ZrNi2In (P63/mmc)

This crystal was derived from ZrNi2Al (P63/mmc) by replacing Al by In.

Method
Structure relaxed by r2SCAN in our DFT code. Relaxed separately: the hybrid HSE06 (our DFT code) and PBEsol (our DFT code).

Computing times, on virtual CPUs of a shared AMD EPYC server
Method | k-points | One run
r2SCAN (our DFT code) | 10×10×5 | 48 s on 1 CPU
PBEsol (our DFT code) | 10×10×5 | 27 s on 1 CPU
SCAN (VASP) | 10×10×5 | not given
HSE06 (our DFT code) | 8×8×4 | 48 s on 6 CPUs
PBEsol+DMFT (w2dynamics) | 12×12×6 | not given
One run is the wall time to compute the 8-atom cell from scratch, at fixed geometry with those k-points, plus any analysis of its bands, orbitals and charges, which differs between methods. DMFT's k-points and times are for primitive cells, which can have fewer atoms, and one run covers its bands and all the iterations of its loop.

The properties listed below are for a state with no moment on Ni. The resistivity is only the part that phonons cause in a perfect, ordered crystal, by the Boltzmann equation with harmonic phonons and no thermal expansion. In tests, half of 74 compounds measured 1.1 to 2 times r2SCAN's value, or 1.2 to 2.1 times PBEsol's, in part from their defects. A quarter measured more, carbides often several times as much, and a few about a third less than was computed. The mean over directions is the inverse of the mean conductivity, and is near a polycrystal's value. HSE06 tends to make a metal's bands too wide and its moments too large, so a GGA is often nearer to measurement.

Properties
Property | r2SCAN | HSE06 | PBEsol
Formation energy (eV/atom) | −0.428 | −0.428 | −0.435
Volume per atom (Å³) | 15.90 | 15.86 | 15.60
Resistivity from phonons at 300 K (mean over directions), in μΩ cm | 20.2 | n/a | 18.6
Bulk modulus (GPa) | n/a | n/a | 153

It has no band gap in r2SCAN, and the states at the Fermi level are mainly Ni d and Zr d. It has none in HSE06 either. Dynamical mean-field theory (PBEsol+DMFT in w2dynamics; U = 8.5 eV and J = 0.93 eV on Ni d) describes the paramagnet at 600 K. Such results depend on U and J. The paramagnet is a Fermi liquid. It has a mass enhancement of 1.2 and no large unscreened d moment.

Experiment
A sample of this composition has been made, with a cell that fits Fm-3m (Zaremba et al., 1999).

Stability
At 0 K, r2SCAN finds no imaginary vibration in a supercell of 256 atoms.

Structure
The crystal is hexagonal (P63/mmc). Its primitive cell in extended XYZ format, in Å:
8
Lattice="4.2886 0 0 -2.1443 3.7141 0 0 0 7.9835" pbc="T T T"
In 0 0 0
In 0 0 3.992
Ni 0 2.476 4.719
Ni 2.144 1.238 3.264
Ni 2.144 1.238 0.728
Ni 0 2.476 7.256
Zr 0 2.476 1.996
Zr 2.144 1.238 5.988